Relaxed structures: Ti2TaMn3

In Ti2TaMn3, every Ti atom was replaced by Sc, V, Zr or Hf. Each began in the structure of Ti2TaMn3, and the atoms and the lattice relaxed within its symmetry.

Ti2TaMn3 (P4/mmm), relaxed in PBEsol (VASP):
{"group": "P4/mmm", "cell": {"a": 2.974, "c": 8.888}, "sites": [["Mn", "1d", 0.5, 0.5, 0.5], ["Mn", "2h", 0.5, 0.5, 0.1697], ["Ta", "1a", 0, 0, 0], ["Ti", "2g", 0, 0, 0.3368]]}

Zr2TaMn3 (P4/mmm), held on the lattice of Ti2TaMn3, spin-polarized, relaxed in PBEsol (VASP):
{"group": "P4/mmm", "cell": {"a": 2.974, "c": 8.888}, "sites": [["Mn", "1d", 0.5, 0.5, 0.5], ["Mn", "2h", 0.5, 0.5, 0.1594], ["Ta", "1a", 0, 0, 0], ["Zr", "2g", 0, 0, 0.3319]]}
